Relaxed structures: RbCuBr3

Films of RbCuBr3 with (010) faces were cut to different thicknesses. Each has the bulk's composition, and bare surfaces. Indices refer to the conventional cell of the ordered crystal (Pbcn). The in-plane lattice was held at the bulk's, and all atoms relaxed.

The (010) surface of RbCuBr3 (Pbcn), 6.1 Å film, spin-polarized, not the ground state, relaxed in PBEsol:
10
Lattice="6.4694 0 0 0 7.2454 0 0 0 16.9044" pbc="T T F"
Br 4.852 3.623 6.623
Rb 4.852 0 6.79
Br 2.008 1.825 7.317
Br 1.227 5.421 7.317
Cu 0 3.623 8.452
Cu 3.235 3.623 8.452
Br 5.242 1.825 9.588
Br 4.462 5.421 9.588
Rb 1.617 0 10.115
Br 1.617 3.623 10.282

The (010) surface of RbCuBr3 (Pbcn), 12.2 Å film, spin-polarized, not the ground state, relaxed in PBEsol:
20
Lattice="6.4694 0 0 0 7.2454 0 0 0 22.9928" pbc="T T F"
Br 4.852 3.623 6.574
Rb 4.852 0 6.78
Br 1.983 1.799 7.328
Br 1.252 5.446 7.328
Cu 0.041 3.595 8.371
Cu 3.193 3.65 8.371
Br 5.257 1.844 9.549
Br 4.447 5.402 9.549
Br 1.617 3.623 10.251
Rb 1.617 0 10.387
Rb 4.852 3.623 12.606
Br 4.852 0 12.742
Br 2.022 1.779 13.444
Br 1.212 5.466 13.444
Cu 3.276 0.027 14.621
Cu 6.428 7.218 14.621
Br 5.217 1.823 15.665
Br 4.487 5.422 15.665
Rb 1.617 3.623 16.213
Br 1.617 0 16.419

The (010) surface of RbCuBr3 (Pbcn), 18.3 Å film, spin-polarized, not the ground state, relaxed in PBEsol:
30
Lattice="6.4694 0 0 0 7.2454 0 0 0 29.0811" pbc="T T F"
Br 4.852 3.623 6.576
Rb 4.852 0 6.781
Br 1.979 1.798 7.33
Br 1.255 5.447 7.33
Cu 0.046 3.592 8.368
Cu 3.189 3.653 8.368
Br 5.26 1.844 9.548
Br 4.444 5.401 9.548
Br 1.617 3.623 10.253
Rb 1.617 0 10.396
Rb 4.852 3.623 12.595
Br 4.852 0 12.692
Br 1.995 1.804 13.457
Br 1.24 5.441 13.457
Cu 0 0 14.541
Cu 3.235 0 14.541
Br 5.229 1.804 15.624
Br 4.475 5.441 15.624
Br 1.617 0 16.389
Rb 1.617 3.623 16.486
Rb 4.852 0 18.685
Br 4.852 3.623 18.828
Br 2.025 1.844 19.533
Br 1.209 5.401 19.533
Cu 3.281 3.592 20.713
Cu 6.423 3.653 20.713
Br 5.214 1.798 21.751
Br 4.49 5.447 21.751
Rb 1.617 0 22.3
Br 1.617 3.623 22.505
